Relaxed structures from a DFT study of interstitial Cr in SnO2 (P42/mnm)

They can include metastable forms and reference structures, such as a clean host or a free molecule. Learned potentials proposed many of the starting structures, and made any amorphous part.

A periodic cell (CrO48Sn24, charge +4, atomic moments summing to 1.8 μB), relaxed in r2SCAN:
73
Lattice="9.5187 0 0 0 9.5187 0 0 0 9.6027" pbc="T T T"
Cr 2.404 0 0
Sn 9.199 0.123 0
O 6.287 1.48 0
O 1.367 1.568 0
O 8.148 3.217 0
O 3.374 3.277 0
Sn 9.507 4.746 0
Sn 4.817 4.773 0
O 1.434 6.242 0
O 6.179 6.301 0
O 3.443 7.951 0.001
O 8.038 8.043 0
Sn 5.125 9.4 0
O 3.61 0.724 1.342
O 1.201 8.798 1.341
Sn 7.148 2.446 1.636
Sn 2.416 2.536 1.641
O 0.973 3.92 1.61
O 5.747 3.896 1.595
O 3.836 5.6 1.611
O 8.581 5.624 1.594
Sn 2.395 6.984 1.641
Sn 7.181 7.075 1.635
O 8.552 0.919 1.684
O 5.774 8.6 1.682
Sn 0.054 0.044 3.226
O 1.498 1.484 3.159
O 6.109 1.491 3.157
O 3.429 3.245 3.219
O 8.095 3.255 3.234
Sn 9.501 4.744 3.226
Sn 4.825 4.776 3.227
O 1.382 6.274 3.22
O 6.234 6.264 3.232
O 3.315 8.035 3.159
O 8.222 8.026 3.157
Sn 4.756 9.475 3.227
O 3.788 0.846 4.802
O 8.57 0.895 4.802
Sn 7.099 2.334 4.801
Sn 2.416 2.378 4.801
O 0.988 3.852 4.801
O 5.742 3.858 4.801
O 3.823 5.667 4.801
O 8.588 5.661 4.802
Sn 2.4 7.142 4.802
Sn 7.228 7.183 4.801
O 5.761 8.624 4.801
O 1.024 8.673 4.801
Sn 0.055 0.044 6.377
O 1.497 1.484 6.443
O 6.108 1.492 6.446
O 3.43 3.245 6.384
O 8.094 3.255 6.369
Sn 9.502 4.744 6.377
Sn 4.825 4.775 6.376
O 1.382 6.274 6.383
O 6.234 6.264 6.37
O 3.314 8.036 6.444
O 8.222 8.027 6.445
Sn 4.756 9.475 6.377
O 8.553 0.92 7.919
O 5.775 8.6 7.921
Sn 7.148 2.445 7.967
Sn 2.416 2.535 7.962
O 0.973 3.919 7.993
O 5.747 3.896 8.008
O 3.836 5.6 7.992
O 8.581 5.624 8.008
Sn 2.395 6.984 7.962
Sn 7.181 7.074 7.968
O 3.609 0.723 8.259
O 1.199 8.797 8.263

A periodic cell (CrO48Sn24, charge +2, atomic moments summing to 3.6 μB), relaxed in r2SCAN:
73
Lattice="9.5187 0 0 0 9.5187 0 0 0 9.6027" pbc="T T T"
Sn 9.217 0.089 0
O 6.305 1.493 0
O 1.353 1.586 0.002
O 8.147 3.24 0
O 3.372 3.296 0
Sn 0.003 4.744 0
Sn 4.809 4.774 0
O 1.438 6.223 0
O 6.183 6.279 0
O 8.024 8.029 0
Sn 5.111 9.433 0
O 3.674 0.761 1.395
O 1.135 8.758 1.392
Sn 7.159 2.443 1.635
Sn 2.424 2.514 1.635
O 0.979 3.913 1.616
O 5.751 3.893 1.594
O 3.832 5.607 1.617
O 8.579 5.628 1.595
Sn 2.389 7.005 1.633
Sn 7.172 7.079 1.634
O 8.545 0.917 1.678
O 5.781 8.601 1.676
Sn 0.07 0.025 3.21
O 1.489 1.496 3.17
O 6.121 1.496 3.163
O 3.421 3.257 3.221
O 8.102 3.262 3.235
Sn 4.823 4.768 3.224
Sn 9.502 4.752 3.225
O 1.391 6.262 3.22
O 6.225 6.257 3.233
O 3.322 8.023 3.167
O 8.208 8.023 3.165
Sn 4.735 9.498 3.207
O 3.784 0.863 4.803
O 8.583 0.883 4.803
Sn 7.114 2.324 4.802
Sn 2.408 2.386 4.802
O 0.986 3.862 4.8
O 5.749 3.853 4.801
O 3.826 5.656 4.803
O 8.577 5.669 4.802
Sn 2.41 7.133 4.801
Sn 7.208 7.196 4.801
O 5.743 8.639 4.799
O 1.028 8.656 4.8
Sn 0.071 0.023 6.394
O 1.489 1.495 6.434
O 6.121 1.496 6.44
O 3.422 3.256 6.385
O 8.102 3.261 6.367
Sn 4.823 4.768 6.379
Sn 9.502 4.752 6.377
O 1.39 6.261 6.381
O 6.226 6.257 6.37
O 3.323 8.023 6.435
O 8.208 8.022 6.437
Sn 4.737 9.496 6.395
O 8.546 0.918 7.927
O 5.782 8.603 7.926
Sn 7.159 2.442 7.968
Sn 2.423 2.513 7.97
O 0.979 3.913 7.984
O 5.75 3.892 8.007
O 3.832 5.605 7.988
O 8.578 5.627 8.009
Sn 2.388 7.003 7.968
Sn 7.172 7.079 7.969
O 3.673 0.761 8.213
O 1.136 8.758 8.207
Cr 2.403 -0.001 9.601
O 3.458 7.933 9.601

A periodic cell (CrO48Sn24, charge +6), relaxed in r2SCAN:
73
Lattice="9.5187 0 0 0 9.5187 0 0 0 9.6027" pbc="T T T"
Cr 2.786 0.114 0.018
O 1.488 1.462 0.002
O 6.136 1.674 0.003
O 3.337 3.272 0.001
O 8.136 3.269 0.002
Sn 4.774 4.798 0
Sn 9.483 4.789 -0.001
O 1.4 6.287 0
O 6.16 6.325 0.001
O 7.808 8.224 0.001
Sn 5.98 9.281 0
O 3.609 0.747 1.335
O 1.227 8.805 1.357
O 8.515 0.905 1.604
Sn 7.156 2.524 1.645
O 0.921 3.959 1.603
O 5.741 3.972 1.603
O 3.78 5.641 1.6
O 8.589 5.654 1.599
Sn 2.359 2.626 1.666
Sn 2.301 6.995 1.678
Sn 7.133 6.982 1.693
O 5.654 8.486 1.723
O 1.468 1.511 3.132
O 6.097 1.484 3.113
O 8.175 8.037 3.135
Sn 0.004 0.07 3.218
O 3.418 3.245 3.222
Sn 4.777 4.797 3.238
O 3.283 8.063 3.151
O 8.088 3.259 3.254
Sn 9.477 4.753 3.253
O 1.329 6.287 3.252
O 6.191 6.258 3.287
Sn 4.751 9.471 3.252
O 3.77 0.856 4.801
O 8.522 0.901 4.809
Sn 7.05 2.334 4.805
Sn 2.392 2.372 4.802
O 5.686 3.841 4.802
O 0.978 3.85 4.799
O 3.763 5.68 4.8
O 8.545 5.666 4.802
Sn 2.363 7.185 4.799
Sn 7.225 7.212 4.803
O 5.758 8.644 4.805
O 0.983 8.713 4.799
Sn 9.479 4.749 6.349
O 1.332 6.279 6.343
O 6.188 6.255 6.317
Sn 0.014 0.056 6.398
O 3.42 3.243 6.383
O 8.083 3.266 6.351
Sn 4.773 4.797 6.367
O 3.276 8.067 6.45
Sn 4.745 9.475 6.356
O 1.464 1.515 6.466
O 6.09 1.487 6.495
O 8.168 8.036 6.467
Sn 2.361 2.617 7.938
Sn 2.293 6.998 7.92
Sn 7.132 6.981 7.91
O 5.649 8.485 7.881
O 8.508 0.912 7.998
Sn 7.155 2.525 7.961
O 0.922 3.954 8.001
O 5.741 3.974 8.002
O 3.776 5.643 8.004
O 8.591 5.654 8.003
O 1.175 8.785 8.2
O 3.581 0.748 8.273
Sn 9.366 0.056 9.597
O 3.366 8.063 9.596

A periodic cell (CrO48Sn24, charge +6, atomic moments summing to 3.5 μB), relaxed in r2SCAN:
73
Lattice="9.5187 0 0 0 9.5187 0 0 0 9.6027" pbc="T T T"
Sn 9.187 0.137 0.003
O 3.374 3.294 0
Sn 4.804 4.793 0.001
Sn 9.489 4.759 -0.001
O 1.403 6.256 0.002
O 6.155 6.326 0
O 3.421 7.964 0.001
O 8.026 8.054 -0.001
Sn 5.115 9.406 0.003
O 3.597 0.735 1.351
O 1.177 8.815 1.357
Sn 7.131 2.453 1.626
Sn 2.41 2.551 1.634
O 0.962 3.935 1.612
O 5.746 3.923 1.602
O 3.812 5.615 1.612
O 8.549 5.627 1.6
Sn 2.366 7 1.637
Sn 7.167 7.095 1.629
O 8.526 0.928 1.689
O 5.769 8.62 1.693
Sn 0.06 0.055 3.204
O 1.484 1.514 3.166
O 6.079 1.518 3.163
O 3.416 3.269 3.228
O 8.083 3.264 3.242
Sn 4.804 4.798 3.214
Sn 9.489 4.759 3.214
O 1.363 6.282 3.232
O 6.214 6.288 3.244
O 3.298 8.039 3.165
O 8.222 8.031 3.163
Sn 4.719 9.496 3.208
O 3.765 0.86 4.801
O 8.555 0.893 4.797
Sn 7.085 2.328 4.8
Sn 2.399 2.398 4.803
O 0.966 3.874 4.802
O 5.74 3.885 4.8
O 3.81 5.68 4.804
O 8.552 5.669 4.801
Sn 2.382 7.163 4.802
Sn 7.209 7.228 4.8
O 1.013 8.696 4.8
O 5.742 8.663 4.798
Sn 0.053 0.06 6.389
O 1.482 1.512 6.439
O 6.075 1.519 6.438
O 3.417 3.267 6.377
O 8.081 3.262 6.359
Sn 4.807 4.793 6.389
Sn 9.486 4.757 6.388
O 1.36 6.286 6.371
O 6.21 6.292 6.358
O 3.296 8.042 6.442
O 8.216 8.037 6.439
Sn 4.723 9.493 6.389
O 8.531 0.928 7.915
O 5.768 8.624 7.912
Sn 7.129 2.452 7.975
Sn 2.406 2.556 7.968
O 0.963 3.942 7.99
O 5.75 3.926 8.002
O 3.812 5.613 7.99
O 8.551 5.632 8.001
Sn 2.366 6.997 7.967
Sn 7.165 7.095 7.973
O 3.591 0.735 8.259
O 1.187 8.814 8.262
Cr 2.395 0.019 9.595
O 6.261 1.499 9.602
O 1.357 1.586 9.601
O 8.137 3.227 9.601

A periodic cell (CrO48Sn24, charge +3, atomic moments summing to 2.7 μB), relaxed in r2SCAN:
73
Lattice="9.5187 0 0 0 9.5187 0 0 0 9.6027" pbc="T T T"
Sn 9.223 0.088 0
O 6.31 1.484 0
O 1.357 1.587 0
O 8.148 3.235 0
O 3.37 3.292 0
Sn 0.001 4.744 0
Sn 4.811 4.774 0
O 1.441 6.226 0
O 6.182 6.284 0
O 3.453 7.932 0
O 8.021 8.036 0
Sn 5.102 9.435 0
Cr 2.403 9.517 0
O 3.674 0.76 1.393
O 1.135 8.759 1.395
Sn 7.159 2.441 1.633
Sn 2.42 2.516 1.634
O 0.977 3.916 1.618
O 5.75 3.89 1.594
O 3.834 5.603 1.616
O 8.58 5.63 1.593
Sn 2.391 7.002 1.634
Sn 7.171 7.081 1.633
O 8.552 0.915 1.673
O 5.774 8.606 1.672
Sn 0.068 0.026 3.21
O 1.49 1.494 3.167
O 6.122 1.494 3.162
O 3.422 3.251 3.218
O 8.101 3.259 3.234
Sn 4.824 4.767 3.224
Sn 9.502 4.753 3.225
O 1.39 6.267 3.22
O 6.227 6.26 3.231
O 3.322 8.025 3.166
O 8.206 8.025 3.164
Sn 4.738 9.495 3.208
O 3.785 0.859 4.801
O 8.586 0.885 4.802
Sn 7.113 2.325 4.801
Sn 2.409 2.386 4.801
O 0.987 3.863 4.801
O 5.748 3.853 4.801
O 3.826 5.655 4.801
O 8.579 5.668 4.802
Sn 2.409 7.134 4.802
Sn 7.208 7.195 4.801
O 5.74 8.637 4.801
O 1.026 8.659 4.801
Sn 0.068 0.026 6.393
O 1.489 1.494 6.435
O 6.122 1.494 6.441
O 3.422 3.25 6.385
O 8.101 3.259 6.369
Sn 4.824 4.767 6.378
Sn 9.501 4.752 6.378
O 1.391 6.267 6.383
O 6.227 6.26 6.372
O 3.321 8.025 6.437
O 8.206 8.025 6.439
Sn 4.738 9.495 6.394
O 8.552 0.915 7.929
O 5.775 8.606 7.931
Sn 7.16 2.441 7.97
Sn 2.42 2.516 7.969
O 0.977 3.916 7.985
O 5.749 3.89 8.009
O 3.834 5.603 7.987
O 8.58 5.63 8.009
Sn 2.392 7.001 7.97
Sn 7.171 7.081 7.97
O 3.673 0.759 8.209
O 1.134 8.759 8.209

A periodic cell (CrO48Sn24, charge +5, atomic moments summing to 0.9 μB), relaxed in r2SCAN:
73
Lattice="9.5187 0 0 0 9.5187 0 0 0 9.6027" pbc="T T T"
O 6.211 1.512 0.006
O 3.326 3.302 0.019
O 8.089 3.272 0.003
Cr 2.662 0.127 0.202
O 1.283 8.814 1.28
O 3.599 0.774 1.434
O 8.593 0.934 1.62
Sn 7.136 2.452 1.633
O 0.874 3.937 1.607
O 5.724 3.909 1.598
O 3.831 5.634 1.61
O 8.603 5.702 1.567
Sn 2.365 6.987 1.646
Sn 2.357 2.666 1.675
Sn 7.156 7.063 1.657
O 5.666 8.526 1.74
O 1.49 1.512 3.133
O 8.177 8.076 3.144
Sn 0 0.112 3.245
O 6.124 1.463 3.151
O 3.399 3.294 3.236
O 8.057 3.281 3.232
Sn 4.817 4.797 3.237
Sn 9.448 4.782 3.235
O 1.361 6.271 3.213
O 3.276 8.073 3.154
O 6.245 6.253 3.252
Sn 4.761 9.469 3.283
O 3.776 0.895 4.793
O 8.553 0.936 4.834
Sn 2.385 2.405 4.806
Sn 7.07 2.353 4.816
O 0.946 3.848 4.778
O 5.683 3.837 4.807
O 3.811 5.71 4.796
O 8.582 5.698 4.809
Sn 2.357 7.164 4.789
Sn 7.216 7.211 4.808
O 5.723 8.618 4.836
O 0.974 8.691 4.776
O 6.256 6.202 6.336
Sn 0.054 0.04 6.404
O 1.506 1.485 6.438
O 3.396 3.273 6.391
O 8.048 3.301 6.375
Sn 9.498 4.737 6.363
Sn 4.783 4.799 6.378
O 1.381 6.246 6.36
O 8.187 8.044 6.443
O 3.238 8.094 6.427
Sn 4.69 9.514 6.376
O 6.082 1.49 6.472
O 5.7 8.474 7.78
O 8.556 0.965 7.946
Sn 2.329 7.034 7.939
Sn 7.172 7.021 7.919
Sn 2.402 2.533 7.957
Sn 7.13 2.467 7.971
O 0.929 3.885 7.999
O 5.707 3.909 8.012
O 3.817 5.669 8.001
O 8.628 5.678 8.006
O 1.088 8.746 8.176
O 3.631 0.731 8.331
Sn 5.502 9.214 9.541
Sn 9.283 0.06 9.56
O 1.446 1.492 9.584
Sn 4.795 4.791 9.6
Sn 9.489 4.763 9.585
O 1.444 6.245 9.599
O 6.158 6.334 9.596
O 3.441 8.049 9.596
O 7.745 8.255 9.588

A periodic cell (CrO48Sn24, charge +5, atomic moments summing to 2.7 μB), relaxed in r2SCAN:
73
Lattice="9.5187 0 0 0 9.5187 0 0 0 9.6027" pbc="T T T"
Cr 2.403 -0.001 0
Sn 9.197 0.128 0
O 6.292 1.473 0
O 1.368 1.568 0
O 8.143 3.222 0
O 3.375 3.281 0
Sn 9.509 4.745 0.001
Sn 4.815 4.774 0
O 1.433 6.238 0.001
O 6.183 6.297 0
O 3.441 7.951 0
O 8.038 8.045 0
Sn 5.126 9.394 0
O 3.614 0.723 1.345
O 1.199 8.8 1.342
Sn 7.146 2.442 1.632
Sn 2.419 2.534 1.639
O 0.969 3.913 1.611
O 5.744 3.892 1.599
O 3.842 5.608 1.611
O 8.581 5.626 1.599
Sn 2.393 6.986 1.639
Sn 7.182 7.079 1.631
O 8.551 0.922 1.689
O 5.773 8.596 1.687
Sn 0.065 0.044 3.221
O 1.504 1.484 3.162
O 6.108 1.489 3.16
O 3.424 3.253 3.223
O 8.088 3.261 3.241
Sn 9.508 4.743 3.222
Sn 4.818 4.776 3.221
O 1.389 6.264 3.224
O 6.244 6.255 3.239
O 3.309 8.034 3.161
O 8.225 8.027 3.16
Sn 4.742 9.477 3.219
O 3.793 0.851 4.802
O 8.576 0.895 4.803
Sn 7.099 2.318 4.801
Sn 2.416 2.377 4.802
O 0.977 3.844 4.801
O 5.739 3.849 4.801
O 3.837 5.674 4.802
O 8.591 5.67 4.802
Sn 2.402 7.143 4.801
Sn 7.229 7.198 4.801
O 5.754 8.624 4.8
O 1.02 8.667 4.801
Sn 0.068 0.043 6.383
O 1.503 1.486 6.441
O 6.104 1.492 6.443
O 3.423 3.255 6.38
O 8.084 3.264 6.362
Sn 9.51 4.742 6.381
Sn 4.818 4.776 6.382
O 1.389 6.265 6.378
O 6.241 6.258 6.363
O 3.308 8.036 6.442
O 8.222 8.029 6.443
Sn 4.745 9.475 6.381
O 8.553 0.925 7.914
O 5.776 8.598 7.915
Sn 7.146 2.442 7.971
Sn 2.418 2.534 7.964
O 0.968 3.913 7.993
O 5.747 3.894 8.005
O 3.84 5.608 7.992
O 8.583 5.627 8.004
Sn 2.392 6.986 7.965
Sn 7.182 7.078 7.971
O 3.61 0.721 8.26
O 1.195 8.798 8.258

A periodic cell (CrO48Sn24, charge +4, net moment 2 μB), relaxed in HSE06:
73
Lattice="9.5187 0 0 0 9.5187 0 0 0 9.6027" pbc="T T T"
Cr 2.404 -0.001 0
Sn 9.205 0.096 0
O 6.302 1.479 0
O 1.378 1.551 0
O 8.137 3.234 0
O 3.351 3.287 0
Sn 4.82 4.765 0
Sn 9.509 4.755 0
O 1.459 6.232 0
O 6.193 6.285 0
O 3.432 7.968 0
O 8.028 8.04 0
Sn 5.122 9.424 0
O 3.603 0.724 1.326
O 1.209 8.796 1.326
Sn 7.151 2.45 1.634
Sn 2.407 2.538 1.64
O 0.962 3.914 1.61
O 5.736 3.886 1.598
O 3.849 5.605 1.61
O 8.593 5.633 1.597
Sn 2.404 6.981 1.64
Sn 7.178 7.071 1.634
O 8.564 0.916 1.667
O 5.764 8.603 1.668
Sn 0.045 0.054 3.227
O 1.494 1.489 3.162
O 6.119 1.485 3.157
O 3.41 3.25 3.216
O 8.084 3.26 3.232
Sn 9.506 4.745 3.227
Sn 4.823 4.775 3.228
O 1.399 6.27 3.216
O 6.245 6.26 3.232
O 3.315 8.03 3.162
O 8.21 8.034 3.157
Sn 4.763 9.466 3.228
O 3.804 0.845 4.802
O 8.575 0.904 4.802
Sn 7.096 2.338 4.802
Sn 2.412 2.374 4.801
O 0.978 3.85 4.802
O 5.73 3.855 4.801
O 3.83 5.67 4.801
O 8.599 5.664 4.801
Sn 2.397 7.146 4.801
Sn 7.231 7.181 4.801
O 5.753 8.616 4.801
O 1.004 8.675 4.801
Sn 0.046 0.053 6.376
O 1.494 1.489 6.44
O 6.119 1.485 6.446
O 3.41 3.249 6.386
O 8.084 3.26 6.37
Sn 9.506 4.745 6.376
Sn 4.823 4.775 6.375
O 1.399 6.27 6.386
O 6.245 6.259 6.371
O 3.315 8.031 6.441
O 8.209 8.035 6.446
Sn 4.764 9.466 6.375
O 8.565 0.916 7.935
O 5.764 8.604 7.935
Sn 7.151 2.449 7.969
Sn 2.407 2.538 7.963
O 0.962 3.914 7.993
O 5.736 3.886 8.005
O 3.849 5.605 7.992
O 8.593 5.633 8.005
Sn 2.404 6.981 7.963
Sn 7.178 7.07 7.969
O 3.602 0.723 8.276
O 1.207 8.795 8.277

A periodic cell (CrO48Sn24, charge +3, net moment 3 μB), relaxed in HSE06:
73
Lattice="9.5187 0 0 0 9.5187 0 0 0 9.6027" pbc="T T T"
Cr 2.404 0.001 0
Sn 9.223 0.078 0
O 6.313 1.481 0
O 1.363 1.582 0
O 8.14 3.243 0
O 3.356 3.291 0
Sn 0.001 4.752 0
Sn 4.81 4.768 0
O 1.454 6.228 0
O 6.189 6.276 0
O 3.445 7.938 0
O 8.017 8.037 0
Sn 5.105 9.443 0
O 3.676 0.761 1.39
O 1.134 8.76 1.389
Sn 7.158 2.445 1.632
Sn 2.413 2.522 1.636
O 0.969 3.914 1.615
O 5.739 3.885 1.596
O 3.84 5.606 1.615
O 8.589 5.634 1.596
Sn 2.394 6.998 1.636
Sn 7.17 7.074 1.632
O 8.559 0.912 1.663
O 5.769 8.607 1.663
Sn 0.066 0.026 3.209
O 1.491 1.493 3.166
O 6.132 1.491 3.164
O 3.408 3.251 3.218
O 8.095 3.261 3.23
Sn 4.822 4.766 3.224
Sn 9.508 4.753 3.225
O 1.402 6.268 3.217
O 6.234 6.258 3.231
O 3.32 8.026 3.168
O 8.196 8.028 3.163
Sn 4.746 9.492 3.209
O 3.796 0.858 4.801
O 8.594 0.886 4.801
Sn 7.119 2.328 4.801
Sn 2.401 2.383 4.801
O 0.978 3.861 4.801
O 5.74 3.851 4.801
O 3.831 5.66 4.801
O 8.589 5.668 4.801
Sn 2.403 7.136 4.801
Sn 7.211 7.191 4.801
O 5.736 8.633 4.802
O 1.014 8.663 4.801
Sn 0.066 0.026 6.394
O 1.491 1.493 6.437
O 6.132 1.491 6.439
O 3.409 3.251 6.385
O 8.095 3.261 6.373
Sn 4.822 4.766 6.378
Sn 9.508 4.753 6.378
O 1.403 6.267 6.386
O 6.234 6.258 6.372
O 3.32 8.026 6.436
O 8.196 8.029 6.44
Sn 4.746 9.492 6.394
O 8.559 0.912 7.939
O 5.77 8.607 7.94
Sn 7.158 2.445 7.971
Sn 2.414 2.522 7.967
O 0.969 3.914 7.989
O 5.739 3.885 8.007
O 3.84 5.606 7.987
O 8.589 5.633 8.006
Sn 2.395 6.998 7.967
Sn 7.17 7.074 7.971
O 3.676 0.76 8.212
O 1.133 8.76 8.214

A periodic cell (CrO48Sn24, charge +6), relaxed in HSE06:
73
Lattice="9.5187 0 0 0 9.5187 0 0 0 9.6027" pbc="T T T"
Cr 2.812 0.128 0.021
O 1.49 1.447 0.002
O 6.167 1.655 0.003
O 3.296 3.286 0.002
O 8.105 3.301 0.002
Sn 4.763 4.797 -0.001
O 1.426 6.27 -0.001
O 6.185 6.311 0
O 7.812 8.223 0
Sn 6.023 9.277 0
O 3.595 0.748 1.306
O 1.226 8.794 1.354
O 8.531 0.911 1.597
Sn 7.154 2.527 1.643
O 5.707 3.949 1.601
O 0.893 3.951 1.602
O 3.794 5.663 1.599
O 8.603 5.669 1.603
Sn 2.329 2.634 1.666
Sn 2.296 6.999 1.681
Sn 7.135 6.974 1.702
O 5.666 8.495 1.715
O 1.475 1.506 3.136
O 6.109 1.474 3.116
O 8.162 8.041 3.14
Sn 9.511 0.08 3.219
O 3.384 3.259 3.216
Sn 4.766 4.793 3.238
O 3.286 8.075 3.153
O 8.064 3.276 3.25
Sn 9.482 4.752 3.254
O 6.207 6.238 3.285
O 1.354 6.276 3.254
Sn 4.779 9.454 3.268
O 3.8 0.86 4.802
O 8.531 0.917 4.81
Sn 7.048 2.342 4.805
Sn 2.39 2.367 4.802
O 0.958 3.836 4.799
O 5.662 3.83 4.803
O 3.781 5.696 4.799
O 8.569 5.669 4.802
Sn 2.369 7.194 4.799
Sn 7.236 7.193 4.802
O 5.762 8.617 4.806
O 0.964 8.711 4.798
Sn 9.485 4.747 6.349
O 6.205 6.235 6.318
O 1.357 6.269 6.34
Sn 4.772 9.458 6.342
Sn 0.006 0.061 6.399
O 3.384 3.259 6.388
O 8.06 3.281 6.355
Sn 4.761 4.794 6.366
O 3.281 8.077 6.447
O 1.473 1.508 6.462
O 6.102 1.477 6.492
O 8.156 8.038 6.461
Sn 2.333 2.624 7.939
Sn 2.288 7.003 7.916
Sn 7.134 6.972 7.9
O 5.661 8.494 7.891
O 8.524 0.918 8.005
Sn 7.154 2.527 7.963
O 0.896 3.945 8.002
O 5.706 3.949 8.004
O 3.79 5.666 8.005
O 8.605 5.667 7.998
O 1.168 8.773 8.192
O 3.567 0.75 8.309
Sn 9.386 0.049 9.596
Sn 9.479 4.798 9.601
O 3.345 8.097 9.599

A periodic cell (CrO48Sn24, charge +5, net moment 1 μB), relaxed in HSE06:
73
Lattice="9.5187 0 0 0 9.5187 0 0 0 9.6027" pbc="T T T"
O 6.239 1.507 0.008
O 3.294 3.309 0.026
O 8.079 3.29 0.004
Cr 2.684 0.145 0.226
O 1.301 8.809 1.247
O 3.588 0.778 1.42
O 8.602 0.925 1.612
Sn 7.145 2.462 1.633
O 0.86 3.947 1.607
O 5.703 3.892 1.598
O 3.84 5.643 1.609
O 8.603 5.702 1.572
Sn 2.373 6.991 1.642
Sn 2.331 2.685 1.681
Sn 7.157 7.058 1.652
O 5.678 8.547 1.723
O 1.482 1.518 3.136
O 8.164 8.074 3.148
O 6.134 1.46 3.152
O 3.379 3.298 3.234
O 8.05 3.283 3.233
Sn 4.813 4.795 3.235
Sn 9.452 4.785 3.236
O 1.378 6.275 3.209
O 6.247 6.254 3.245
O 3.292 8.075 3.155
Sn 9.495 0.121 3.256
Sn 4.796 9.446 3.306
O 3.795 0.889 4.793
O 8.55 0.941 4.84
Sn 2.383 2.394 4.808
Sn 7.065 2.362 4.818
O 0.941 3.847 4.777
O 5.673 3.841 4.808
O 3.82 5.71 4.793
O 8.592 5.689 4.811
Sn 2.365 7.167 4.787
Sn 7.223 7.191 4.808
O 5.732 8.604 4.849
O 0.965 8.694 4.771
O 6.253 6.203 6.343
Sn 0.045 0.033 6.406
O 1.5 1.486 6.433
O 3.377 3.274 6.395
O 8.043 3.305 6.374
Sn 9.512 4.735 6.365
Sn 4.771 4.8 6.381
O 1.397 6.247 6.357
O 8.173 8.037 6.435
O 3.252 8.09 6.423
Sn 4.703 9.507 6.374
O 6.087 1.491 6.473
O 5.712 8.491 7.796
Sn 2.325 7.046 7.937
Sn 7.172 7.018 7.92
O 8.556 0.959 7.953
Sn 2.389 2.529 7.958
Sn 7.139 2.476 7.971
O 0.92 3.883 8.004
O 5.686 3.895 8.012
O 3.818 5.679 8.004
O 8.629 5.675 7.999
O 1.058 8.728 8.142
O 3.619 0.732 8.358
Sn 5.495 9.237 9.536
Sn 9.293 0.041 9.554
O 1.453 1.474 9.583
Sn 4.786 4.785 9.599
Sn 9.486 4.778 9.584
O 1.459 6.243 9.598
O 6.171 6.316 9.594
O 3.429 8.072 9.596
O 7.765 8.229 9.588

A periodic cell (CrO48Sn24, charge +6, net moment 4 μB), relaxed in HSE06:
73
Lattice="9.5187 0 0 0 9.5187 0 0 0 9.6027" pbc="T T T"
Cr 2.388 0.015 0.001
O 6.304 1.488 0.001
O 1.414 1.554 0.002
O 3.374 3.304 0
O 8.084 3.277 0
Sn 4.812 4.796 -0.001
Sn 9.483 4.757 0.001
O 1.403 6.248 0
O 6.211 6.275 0
O 7.992 8.065 -0.001
Sn 5.143 9.416 0.002
O 3.636 0.745 1.349
O 1.143 8.809 1.345
Sn 2.46 2.541 1.642
Sn 7.117 2.483 1.639
O 0.972 3.878 1.573
O 5.692 3.921 1.617
O 8.603 5.633 1.618
O 3.807 5.674 1.572
Sn 2.318 7.01 1.641
Sn 7.179 7.071 1.638
O 8.563 0.972 1.687
O 5.733 8.579 1.688
Sn 0.091 0.045 3.196
O 1.512 1.518 3.154
O 6.103 1.503 3.17
O 3.421 3.305 3.246
Sn 0.031 4.669 3.165
Sn 4.746 4.884 3.165
O 1.357 6.247 3.246
O 3.265 8.033 3.153
O 8.193 8.048 3.171
Sn 4.685 9.508 3.195
O 8.017 3.321 3.282
O 6.281 6.231 3.283
O 3.77 0.881 4.802
O 8.637 0.873 4.802
Sn 7.16 2.199 4.801
Sn 2.393 2.389 4.801
O 5.725 3.833 4.802
O 0.932 3.851 4.802
O 3.845 5.701 4.801
O 8.571 5.72 4.801
Sn 2.384 7.163 4.802
Sn 7.136 7.354 4.802
O 1.007 8.672 4.801
O 5.658 8.68 4.801
O 8.015 3.322 6.32
O 6.278 6.233 6.321
Sn 0.092 0.045 6.407
O 1.513 1.518 6.449
O 6.102 1.504 6.432
O 3.421 3.305 6.356
Sn 0.031 4.669 6.438
Sn 4.746 4.884 6.438
O 1.357 6.247 6.357
O 3.265 8.034 6.45
O 8.192 8.05 6.433
Sn 4.686 9.507 6.408
O 8.563 0.974 7.914
O 5.733 8.581 7.916
Sn 2.459 2.543 7.961
Sn 7.116 2.482 7.964
O 0.97 3.877 8.03
O 5.692 3.92 7.985
O 8.604 5.633 7.986
O 3.805 5.672 8.029
Sn 2.319 7.009 7.962
Sn 7.178 7.07 7.964
O 3.632 0.742 8.259
O 1.141 8.806 8.254
Sn 9.152 0.137 9.601
O 3.363 7.998 9.6
